Relaxed structures: InGaN2

In InGaN2, one Ga atom in 9 (site 1 of 3) was replaced by Fe or Ge. All runs used one cell of 36 atoms, in which the atoms and the lattice relaxed.

InGaN2 (Cm), relaxed in PBE (Quantum ESPRESSO):
{"group": "Cm", "cell": {"a": 12.592, "b": 3.387, "c": 8.051, "beta": 104.95}, "sites": [["Ga", "2a", 0.0535, 0.5, 0.1131], ["Ga", "2a", 0.1089, 0.5, 0.7244], ["Ga", "2a", 0.4499, 0.5, 0.3882], ["In", "2a", 0.2193, 0, 0.4453], ["In", "2a", 0.2754, 0, 0.0564], ["In", "2a", 0.3954, 0.5, 0.7749], ["N", "2a", 0.0882, 0, 0.5806], ["N", "2a", 0.1379, 0, 0.1744], ["N", "2a", 0.2555, 0.5, 0.8851], ["N", "2a", 0.328, 0.5, 0.5001], ["N", "2a", 0.4389, 0, 0.2459], ["N", "2a", 0.4992, 0, 0.8616]]}

Fe substituting for Ga (site 1 of 3) in InGaN2 (Cm), 1 in 9, spin-polarized, relaxed in PBE (Quantum ESPRESSO):
36
Lattice="-2.1119 0 7.7726 -6.2939 -5.0893 -0.0148 6.2939 -5.0893 0.0148" pbc="T T T"
In 3.344 -6.786 0.444
In -2.947 -5.089 0.435
In 3.344 -3.392 0.444
Ga 0.432 -8.491 0.88
Fe 0.434 -5.089 0.894
Ga 0.432 -1.688 0.88
N -4.927 -5.089 1.346
N 1.359 -6.795 1.351
N 1.359 -3.384 1.351
N -1.29 -8.484 1.91
N -1.292 -5.089 1.92
N -1.29 -1.695 1.91
Ga -1.454 -6.789 3.018
Ga 4.843 -5.089 3.029
Ga -1.454 -3.389 3.018
In 1.818 -6.786 3.463
In -4.469 -5.089 3.454
In 1.818 -3.393 3.463
N -3.223 -6.789 3.888
N 3.07 -5.089 3.889
N -3.223 -3.39 3.888
N -0.113 -6.789 4.514
N -6.407 -5.089 4.499
N -0.113 -3.39 4.514
Ga -0.157 -8.485 5.632
Ga -0.156 -5.089 5.624
Ga -0.157 -1.693 5.632
In -2.95 -6.785 6.028
In 3.339 -5.089 6.03
In -2.95 -3.394 6.028
N -1.827 -8.485 6.694
N -1.815 -5.089 6.705
N -1.827 -1.694 6.694
N -4.944 -6.783 6.875
N 1.349 -5.089 6.886
N -4.944 -3.395 6.875

Ge substituting for Ga (site 1 of 3) in InGaN2 (Cm), 1 in 9, relaxed in PBE (Quantum ESPRESSO):
36
Lattice="-2.1064 0 7.7689 -6.3242 -5.0807 -0.0274 6.3242 -5.0807 0.0274" pbc="T T T"
In -2.97 -5.081 0.414
In 3.376 -6.769 0.455
In 3.376 -3.392 0.455
Ga 0.424 -8.472 0.875
Ge 0.44 -5.081 0.885
Ga 0.424 -1.689 0.875
N -4.946 -5.081 1.332
N 1.347 -6.706 1.351
N 1.347 -3.455 1.351
N -1.284 -8.47 1.908
N -1.225 -5.081 1.865
N -1.284 -1.692 1.908
Ga -1.439 -6.791 3.015
Ga 4.876 -5.081 3.047
Ga -1.439 -3.37 3.015
In -4.502 -5.081 3.447
In 1.838 -6.771 3.489
In 1.838 -3.391 3.489
N -3.217 -6.766 3.856
N 3.102 -5.081 3.9
N -3.217 -3.396 3.856
N -0.115 -6.767 4.521
N -6.438 -5.081 4.493
N -0.115 -3.394 4.521
Ga -0.153 -8.468 5.635
Ga -0.135 -5.081 5.641
Ga -0.153 -1.694 5.635
In -2.97 -6.781 6.007
In 3.373 -5.081 6.041
In -2.97 -3.38 6.007
N -1.826 -8.459 6.695
N -1.826 -1.702 6.695
N -1.828 -5.081 6.762
N -4.963 -6.78 6.862
N 1.371 -5.081 6.888
N -4.963 -3.381 6.862
